Orthorhombic LaInS2 from first principles

This crystal was modelled from LaInTe2 (Amm2) by replacing Te by S.

The geometry is from PBEsol (VASP, 450 eV cutoff) under symmetry constraints. Values from the machine-learned potential PET-OMAD-S, r2SCAN (VASP) and mBEEF (VASP) follow a separate relaxation.

Computing times, on virtual CPUs of a shared Intel Xeon server
Method | k-points | One run
PBEsol (VASP) | 6×7×7 | 57 s on 1 CPU
r2SCAN (VASP) | 6×7×7 | 2.4 min on 1 CPU
mBEEF (VASP) | 6×7×7 | 2.6 min on 1 CPU
HSE06 (VASP) | 3×4×4 | 2 min on 4 CPUs
PET-OMAD-S | n/a | under 1 s on 1 CPU
One run is the wall time to compute the 4-atom cell from scratch, at fixed geometry with those k-points, plus any analysis of its bands, orbitals and charges, which differs between methods.

The formation energy's elemental references include the S8 molecule. mBEEF is a meta-GGA that was fitted to molecules, solids and adsorption together. mBEEF typically makes a semiconductor's gap 0.5 eV too narrow.

The crystal is orthorhombic (Amm2). Its primitive cell in fractional coordinates:
a, b, c = 4.27, 5.772, 5.772 Å; α, β, γ = 40.06°, 90°, 90°
In 0.5 0.7909 0.7909
S 0 0.2938 0.2938
S 0.5 0.5592 0.5592
La 0 0.0107 0.0107

Property | Method and value
Band gap (eV) | PBEsol gives 0.00, mBEEF gives 0.21
Formation energy (eV/atom) | PBEsol gives −1.483, PET-OMAD-S gives −1.424, r2SCAN gives −1.680, mBEEF gives −1.557
Volume per atom (Å³) | PBEsol gives 22.89, PET-OMAD-S gives 23.13, r2SCAN gives 23.94, mBEEF gives 24.01
Bulk modulus (GPa) | PET-OMAD-S gives 56
Highest TO phonon at Γ (cm⁻¹) | PBEsol gives 282, PET-OMAD-S gives 256

It has no band gap in PBEsol.

At 0 K, PBEsol finds a vibration that is very soft or unstable.